Computed properties of Zr6BSnSi (P-62c)

Zr6BSnSi was modelled from Ti6BSnSi (P-6; itself made from Ti6BSi2 by substitution) by replacing Ti by Zr, then rearranging the Si and Sn atoms into a pattern of space group P-62c.

PBEsol: plane-wave DFT (Quantum ESPRESSO), gave the structure
PET-OMat-S: machine-learned potential, relaxed for itself

Computing times, on virtual CPUs of a shared server
Method | k-points | One run
PBEsol (Quantum ESPRESSO) | 4×5×5 | 4.2 min on 8 CPUs
PET-OMat-S | n/a | under 1 s on 1 CPU
One run is the wall time to compute the 18-atom cell from scratch, at fixed geometry with those k-points, plus any analysis of its bands, orbitals and charges, which differs between methods.

The density of states is a broadened average over interpolated bands, and can be 20% or more from the value at the Fermi level itself. The orbitals' densities at the program's own Fermi level add up to more than the PBEsol density of states. Two such values in three are over 10% too low, and some by half. The k-mesh alone can make changes of about 3% in the density of states, so its trend here is hardly resolved.

{"space_group": "P-62c (No. 190)", "abc_angstrom": [7.43, 7.43, 7.242], "angles": [90, 90, 120], "sites": [["B", "2a", 0, 0, 0], ["Si", "2c", 0.3333, 0.6667, 0.25], ["Sn", "2d", 0.6667, 0.3333, 0.25], ["Zr", "6h", 0.009, 0.2405, 0.25], ["Zr", "6g", 0, 0.6011, 0]]}

Formation energy (eV/atom): PBEsol gives −0.581, PET-OMat-S gives −0.516
Volume per atom (Å³): PBEsol gives 19.23, PET-OMat-S gives 19.81
Bulk modulus (GPa): PET-OMat-S gives 118
Density of states within 0.4 eV of E_F (states/eV per atom): PBEsol gives 0.72

It has no band gap in PBEsol, and the states at the Fermi level are mainly Zr d.

At 0 K, PET-OMat-S finds no imaginary vibration at the zone centre. In PBEsol another ordering, of space group P-6, lies 21 meV/atom lower.